AgGaPBr (I212121)

The starting structure is that of AgAlSe2 (I-42d), with Al replaced by Ga and Se replaced by equal parts of P and Br in one ordered arrangement.

The geometry is from PBEsol (our DFT code, 420 eV cutoff) under symmetry constraints. Single-point runs followed with the hybrid HSE06@PBE (GPAW). Values from the machine-learned potential PET-MAD-S 1.6+D3(BJ) follow a separate relaxation.

Computing times, on virtual CPUs of a shared Intel Xeon (Granite Rapids) server
Method | k-points | One run
PBEsol (our DFT code) | 6×6×6 | 2.3 min on 1 CPU
r2SCAN (our DFT code) | 6×6×6 | 60 s on 1 CPU
HSE06@PBE (GPAW) | 3×3×3 | not given
PET-MAD-S 1.6+D3(BJ) | n/a | under 1 s on 1 CPU
One run is the wall time to compute the 8-atom cell from scratch, at fixed geometry with those k-points, plus any analysis of its bands, orbitals and charges, which differs between methods.

The formation energy's elemental references include the Br2 molecule and orthorhombic P.

The crystal is orthorhombic (I212121). Its primitive cell in extended XYZ format, in Å:
8
Lattice="-2.9806 2.9686 5.5391 2.9806 -2.9686 5.5391 2.9806 2.9686 -5.5391" pbc="T T T"
P 1.49 2.882 0
P 4.471 0.086 0
Ga 2.981 1.484 -1.013
Ga 0 1.484 1.013
Br 1.214 0 2.77
Br -1.214 2.969 2.77
Ag 0 1.484 6.547
Ag 2.981 1.484 4.531

Ga has 2 Br at 2.60 and 2 P at 2.28 Å; Ag has 2 Br at 2.90 and 2 P at 2.39 Å.

At 0 K, PBEsol finds no imaginary vibration at the zone centre.

Property | Method and value
Band gap (eV) | PBEsol gives 0.75, HSE06@PBE gives 1.70
Formation energy (eV/atom) | PBEsol gives −0.258, PET-MAD-S 1.6+D3(BJ) gives −0.360
Volume per atom (Å³) | PBEsol gives 24.51, PET-MAD-S 1.6+D3(BJ) gives 24.74
Bulk modulus (GPa) | PBEsol gives 43, PET-MAD-S 1.6+D3(BJ) gives 43
Harmonic-mean electron mass (m_e) | PBEsol gives 0.121
Harmonic-mean hole mass (m_e) | PBEsol gives 0.26

In PBEsol the gap is direct.